Crystal record: Ni3Au (Imm2)

The starting structure is that of Ni (P6_3/mmc), with 1/4 of the Ni replaced by Au in one ordered arrangement.

VASP relaxed the cell in PBEsol, with PBE PAW potentials (Ni, Au), a 450 eV cutoff, Gaussian smearing of 0.1 eV. A copy was also relaxed with the machine-learned potential MACE-MPA-0.

Computing times, on virtual CPUs of a shared server
Method | k-points | One run
PBEsol (VASP) | 13×13×13 | 2.8 min on 4 CPUs
MACE-MPA-0 | n/a | under 1 s on 1 CPU
One run is the wall time to compute the 4-atom cell from scratch, at fixed geometry with those k-points, plus any analysis of its bands, orbitals and charges, which differs between methods.

A machine-learned potential finds that this structure, once disturbed, distorts and gains at least 16 meV per atom. The density of states is a broadened average over interpolated bands, and can be 20% or more from the value at the Fermi level itself. The Fermi velocity is from interpolated bands, which at times puts it 10 to 20% too low. Bulk Ni3Au was computed with parallel spins. At its relaxed geometry under PBEsol, one antiparallel start ends about 30 meV per magnetic atom higher, and no other order was tried. The k-mesh alone can make changes of about 3% in the density of states, so its trend here is hardly resolved.

The crystal is orthorhombic (Imm2). Its primitive cell in extended XYZ format, in Å:
4
Lattice="-2.667 0 0 0 -4.3441 0 1.3335 -2.172 4.206" pbc="T T T"
Ni -1.333 -5.187 2.194
Ni 0 -3.015 2.012
Ni -1.333 -3.508 0
Au 0 -1.322 0

At 0 K, MACE-MPA-0 finds no imaginary vibration in a supercell of 64 atoms. In PBEsol it is unstable against its elements.

Property | Method and value
Formation energy (eV/atom) | PBEsol gives 0.149, MACE-MPA-0 gives 0.159
Spin moment per atom (μB) | PBEsol gives 0.39
Volume per atom (Å³) | PBEsol gives 12.18, MACE-MPA-0 gives 12.80
Bulk modulus (GPa) | MACE-MPA-0 gives 168
Density of states at E_F (states/eV per atom) | PBEsol gives 1.65
Mean Fermi velocity (10⁵ m/s) | PBEsol gives 1.8

It has no band gap in PBEsol, and the states at the Fermi level are mainly Ni d.